Crystal record: Hg5S2Te3 (R3m)

Hg5S2Te3 was derived from Zn5S2Te3 (R3m; itself made from ZnTe by substitution) by replacing Zn by Hg.

Method
r2SCAN: meta-GGA DFT (our DFT code), gave the structure
PBEsol: plane-wave DFT (our DFT code), relaxed for itself
PET-OMat-S: machine-learned potential, relaxed for itself

Computing times, on virtual CPUs of a shared Intel Xeon server
Method | k-points | One run
r2SCAN (our DFT code) | 7×7×7 | 6.3 min on 2 CPUs
r2SCAN (VASP) | 7×7×7 | not given
PBEsol (our DFT code) | 7×7×7 | 4.5 min on 2 CPUs
r2SCAN+D3(BJ) (our DFT code) | 7×7×7 | 2.7 min on 2 CPUs
HSE06 (our DFT code) | 4×4×4 | 3.8 min on 4 CPUs
HSEsol (our DFT code) | 4×4×4 | 4 min on 4 CPUs
PET-OMat-S | n/a | under 1 s on 1 CPU
One run is the wall time to compute the 10-atom cell from scratch, at fixed geometry with those k-points, plus any analysis of its bands, orbitals and charges, which differs between methods.

The formation energy's elemental references include the S8 molecule.

Structure
The crystal is trigonal (R3m). Its primitive cell in POSCAR format:
Hg5S2Te3
1.0
2.2348 3.8708 0
-2.2348 3.8708 0
0 -2.5805 18.2711
S Hg Te
2 5 3
Direct
0.1492 0.1492 0.4476
0.3516 0.3516 0.0547
0.3051 0.3051 0.9152
0.9005 0.9005 0.7014
0.4952 0.4952 0.4855
0.1026 0.1026 0.3079
0.6978 0.6978 0.0933
0.9517 0.9517 0.855
0.5471 0.5471 0.6412
0.7494 0.7494 0.2483

Properties
Formation energy (eV/atom): r2SCAN gives −0.170, PBEsol gives −0.129, PET-OMat-S gives −0.112
Volume per atom (Å³): r2SCAN gives 31.61, PBEsol gives 30.72, PET-OMat-S gives 32.89
Bulk modulus (GPa): PET-OMat-S gives 37

It has no band gap in r2SCAN.

Stability
At 0 K, PET-OMat-S finds no imaginary vibration in a supercell of 40 atoms.